Relaxed structures: SrTiO3

In SrTiO3, one Ti atom in 8 was replaced by H, Sb or Bi. All runs used one cell of 40 atoms, in which the atoms and the lattice relaxed.

H substituting for Ti in SrTiO3 (I4/mcm), 1 in 8, spin-polarized, relaxed in r2SCAN:
{"group": "I4/m", "cell": {"a": 7.772, "c": 15.782}, "sites": [["H", "2a", 0, 0, 0], ["O", "4e", 0, 0, 0.1343], ["O", "4e", 0, 0, 0.3782], ["O", "8g", 0, 0.5, 0.1252], ["O", "8h", 0.0023, 0.7476, 0], ["O", "8h", 0.0028, 0.7492, 0.5], ["O", "16i", 0.0185, 0.2515, 0.253], ["Sr", "16i", 0.2409, 0.2411, 0.122], ["Ti", "2b", 0, 0, 0.5], ["Ti", "4c", 0, 0.5, 0], ["Ti", "4d", 0, 0.5, 0.25], ["Ti", "4e", 0, 0, 0.2511]]}

H substituting for Ti in SrTiO3 (I4/mcm), 1 in 8, spin-polarized, relaxed in PBEsol (doubtful):
{"group": "I4/m", "cell": {"a": 7.74, "c": 15.676}, "sites": [["H", "2a", 0, 0, 0], ["O", "4e", 0, 0, 0.1327], ["O", "4e", 0, 0, 0.3777], ["O", "8g", 0, 0.5, 0.1253], ["O", "8h", 0.0033, 0.7475, 0], ["O", "8h", 0.004, 0.7496, 0.5], ["O", "16i", 0.0236, 0.2513, 0.2527], ["Sr", "16i", 0.2404, 0.2405, 0.121], ["Ti", "2b", 0, 0, 0.5], ["Ti", "4c", 0, 0.5, 0], ["Ti", "4d", 0, 0.5, 0.25], ["Ti", "4e", 0, 0, 0.2506]]}

Sb substituting for Ti in SrTiO3 (I4/mcm), 1 in 8, spin-polarized, relaxed in r2SCAN:
{"group": "I4/m", "cell": {"a": 7.822, "c": 15.757}, "sites": [["O", "4e", 0, 0, 0.1237], ["O", "4e", 0, 0, 0.3742], ["O", "8g", 0, 0.5, 0.1245], ["O", "8h", 0.0281, 0.7494, 0.5], ["O", "8h", 0.0341, 0.7506, 0], ["O", "16i", 0.01, 0.2496, 0.2497], ["Sb", "2a", 0, 0, 0], ["Sr", "16i", 0.2463, 0.7534, 0.3716], ["Ti", "2b", 0, 0, 0.5], ["Ti", "4c", 0, 0.5, 0], ["Ti", "4d", 0, 0.5, 0.25], ["Ti", "4e", 0, 0, 0.2523]]}

Sb substituting for Ti in SrTiO3 (I4/mcm), 1 in 8, spin-polarized, relaxed in PBEsol:
{"group": "I4/m", "cell": {"a": 7.784, "c": 15.717}, "sites": [["O", "4e", 0, 0, 0.1245], ["O", "4e", 0, 0, 0.3744], ["O", "8g", 0, 0.5, 0.1245], ["O", "8h", 0.0335, 0.7494, 0.5], ["O", "8h", 0.0418, 0.7498, 0], ["O", "16i", 0.0143, 0.2496, 0.2499], ["Sb", "2a", 0, 0, 0], ["Sr", "16i", 0.2456, 0.7536, 0.3713], ["Ti", "2b", 0, 0, 0.5], ["Ti", "4c", 0, 0.5, 0], ["Ti", "4d", 0, 0.5, 0.25], ["Ti", "4e", 0, 0, 0.2522]]}

Bi substituting for Ti in SrTiO3 (I4/mcm), 1 in 8, spin-polarized, relaxed in r2SCAN:
{"group": "I4/m", "cell": {"a": 7.869, "c": 15.956}, "sites": [["Bi", "2a", 0, 0, 0], ["O", "4e", 0, 0, 0.1348], ["O", "4e", 0, 0, 0.3766], ["O", "8g", 0, 0.5, 0.1258], ["O", "8h", 0.0443, 0.7512, 0.5], ["O", "8h", 0.0556, 0.7344, 0], ["O", "16i", 0.0118, 0.2504, 0.2533], ["Sr", "16i", 0.2442, 0.7554, 0.3711], ["Ti", "2b", 0, 0, 0.5], ["Ti", "4c", 0, 0.5, 0], ["Ti", "4d", 0, 0.5, 0.25], ["Ti", "4e", 0, 0, 0.2525]]}

Bi substituting for Ti in SrTiO3 (I4/mcm), 1 in 8, spin-polarized, relaxed in PBEsol:
{"group": "I4/m", "cell": {"a": 7.829, "c": 15.913}, "sites": [["Bi", "2a", 0, 0, 0], ["O", "4e", 0, 0, 0.1351], ["O", "4e", 0, 0, 0.3767], ["O", "8g", 0, 0.5, 0.1257], ["O", "8h", 0.0476, 0.7512, 0.5], ["O", "8h", 0.0609, 0.7338, 0], ["O", "16i", 0.0161, 0.2505, 0.2536], ["Sr", "16i", 0.2435, 0.7553, 0.3709], ["Ti", "2b", 0, 0, 0.5], ["Ti", "4c", 0, 0.5, 0], ["Ti", "4d", 0, 0.5, 0.25], ["Ti", "4e", 0, 0, 0.2527]]}

Bi substituting for Ti in SrTiO3 (I4/mcm), 1 in 8, spin-polarized, relaxed in HSE06:
{"group": "I4/m", "cell": {"a": 7.85, "c": 15.895}, "sites": [["Bi", "2a", 0, 0, 0], ["O", "4e", 0, 0, 0.1348], ["O", "4e", 0, 0, 0.3766], ["O", "8g", 0, 0.5, 0.1259], ["O", "8h", 0.0425, 0.7514, 0.5], ["O", "8h", 0.0528, 0.7344, 0], ["O", "16i", 0.0103, 0.2505, 0.2533], ["Sr", "16i", 0.2438, 0.2441, 0.3712], ["Ti", "2b", 0, 0, 0.5], ["Ti", "4c", 0, 0.5, 0], ["Ti", "4d", 0, 0.5, 0.25], ["Ti", "4e", 0, 0, 0.2523]]}
